Hexagonal LaMnSi3 from first principles

The starting structure is that of LaVGe3 (P63/mmc), with V replaced by Mn, and Ge replaced by Si.

Method
VASP relaxed the atoms and the lattice in PBE, with PBE PAW potentials (Si, Mn_pv, La), a 520 eV cutoff, Gaussian smearing of 0.1 eV and 5×5×5 k-points along the computed cell's own vectors. The spins are collinear and spin–orbit coupling is left out, so no moment has an orbital part. An atom's moment is the part within a sphere round it, so the atoms' moments needn't add up to the cell's. In a test, such moments on V to Ni lay typically 0.2 to 0.4 μB from measured ordered moments. In a test, a search of spin orders like the one below ended with antiparallel spins for three in four known antiferromagnets, and with parallel ones for seven in eight ferromagnets.

Computing times, on virtual CPUs of a shared server
Method | k-points | Work | Runs | Total CPU time
PBE (VASP) | 5×5×5 | 1 cell of 10 atoms, relaxed | 7 | 5 h
A total includes any relaxation, mostly from another method's geometry, and further runs for band edges, spin states, other properties or references, whose cells and meshes can differ.

The PBE formation energy is against the pure elements, each relaxed by the same method, and has no fitted corrections. In a test on known compounds, such values lay typically 0.05 eV per atom from measured enthalpies, and over 0.18 in one case of ten. It doesn't show whether the crystal is stable against other compounds.

Results
Property | Method and value
Net spin moment of the 10-atom cell | PBE gives 2.43 μB
Formation energy | PBE gives −0.513 eV/atom
Volume | PBE gives 17.05 Å³ per atom

In PBE the state given has parallel spins, and no gap or one of under 0.1 eV. Its spins started with sizes of 4 μB on Mn. The crystal was first relaxed from a start with parallel spins, and two other patterns of signs were then tried at that geometry. The first state is the one given. The nearest other had antiparallel spins that cancel, and lay 15 meV per atom of Mn above it. An order that wasn't tried may lie lower. The relaxation kept the symmetry of the atoms and their starting spins. Any distortions of under 0.02 Å were then averaged out.

Structure
The crystal is hexagonal (P63/mmc). Its 10-atom cell in extended XYZ format, in Å:
10
Lattice="5.9499 0 0 -2.9749 5.1527 0 0 0 5.5629" pbc="T T T"
Si 2.975 3.15 4.172
Si 1.734 1.001 4.172
Si 4.216 1.001 4.172
Si 0 2.002 1.391
Si 1.241 4.151 1.391
Si -1.241 4.151 1.391
Mn 0 0 0
Mn 0 0 2.781
La 2.975 1.718 1.391
La 0 3.435 4.172

Spin moments in μB, in the same order of atoms:
PBE: −0.04 −0.04 −0.04 −0.04 −0.04 −0.04 1.46 1.46 −0.03 −0.03